FePtSe (P-3m1)

FePtSe was modelled from FeNiTe (P-3m1) by replacing Te by Se, then replacing Ni by Pt.

Method
r2SCAN+D3(BJ): meta-GGA DFT (VASP), gave the structure
HSE06+D3(BJ): hybrid DFT (VASP), at the r2SCAN+D3(BJ) geometry
rev-vdW-DF2: plane-wave DFT (VASP), relaxed for itself

Computing times, on virtual CPUs of a shared Intel Xeon server
Method | k-points | One run
r2SCAN+D3(BJ) (VASP) | 12×12×6 | not given
rev-vdW-DF2 (VASP) | 12×12×6 | not given
rSCAN (VASP) | 12×12×6 | not given
HSE06+D3(BJ) (VASP) | 10×10×6 | not given
PBEsol+DMFT (w2dynamics) | 10×10×4 | 5.9 min on 8 CPUs
One run is the wall time to compute the 6-atom cell from scratch, at fixed geometry with those k-points, plus any analysis of its bands, orbitals and charges, which differs between methods. HSE06+D3(BJ) (VASP) takes its exact exchange from every second k-point along each axis. DMFT's k-points and times are for primitive cells, which can have fewer atoms, and one run covers its bands and all the iterations of its loop.

r2SCAN+D3(BJ) tends to overstate a metal's moments. Optical values are for the mean permittivity over polarisations, from direct transitions, broadened by 0.1 eV or more, and lack excitons, local fields and phonons. They have a k-mesh of their own (20×20×10), which can leave them a few per cent off. Free electrons have Gaussian fillings of 0.2 eV here, and an assumed damping of 0.1 eV. In tests on known metals, the reflectance of orange or red light was typically 5 points off, but up to 30 in coloured ones such as copper and gold. Where d or f shells are partly filled, semilocal DFT can put their empty levels several eV too low, or make an insulator a metal, and the spectrum is then far off. HSE06+D3(BJ) tends to make a metal's bands too wide and its moments too large, so a GGA is often nearer to measurement. Bulk FePtSe was computed with parallel spins. At its relaxed geometry under rev-vdW-DF2, the lower of two antiparallel starts ends within 15 meV per magnetic atom, so the true order is left open. That test may not hold for r2SCAN+D3(BJ), which finds much larger moments.

Structure
data_FePtSe
_symmetry_space_group_name_H-M 'P-3m1'
_symmetry_Int_Tables_number 164
_cell_length_a 3.988
_cell_length_b 3.988
_cell_length_c 7.778
_cell_angle_alpha 90
_cell_angle_beta 90
_cell_angle_gamma 120
loop_
_atom_site_label
_atom_site_fract_x
_atom_site_fract_y
_atom_site_fract_z
Fe1 0.6667 0.3333 0.0323
Pt1 0 0 0.1832
Se1 0.6667 0.3333 0.3357

Properties
Method | Formation energy (eV/atom) | Spin moment per atom (μB) | Volume per atom (Å³) | Reflectance at 589 nm (%)
r2SCAN+D3(BJ) | −0.057 | 0.96 | 17.85 | 41.6
HSE06+D3(BJ) | n/a | 1.10 | n/a | n/a
rev-vdW-DF2 | −0.028 | 0.58 | 17.37 | 54.5

It has no band gap in r2SCAN+D3(BJ), and the states at the Fermi level are mainly Fe d and Pt d. It has none in HSE06+D3(BJ) either. LDA in the program GPAW has no result, as it didn't converge within the allowed steps. All-electron LDA in the program Elk has no result, as it failed a test of convergence. Dynamical mean-field theory (PBEsol+DMFT in w2dynamics; U = 6.6 eV and J = 0.82 eV on Fe d; a static U of 3 eV on Se p) describes the paramagnet at 600 K. Such results depend on U and J, and some true Mott insulators stay metals. The paramagnet is a bad metal, in which d electrons of Fe scatter too strongly to form quasiparticles, so it has no mass enhancement. It has unscreened d moments of up to 2.1 μB.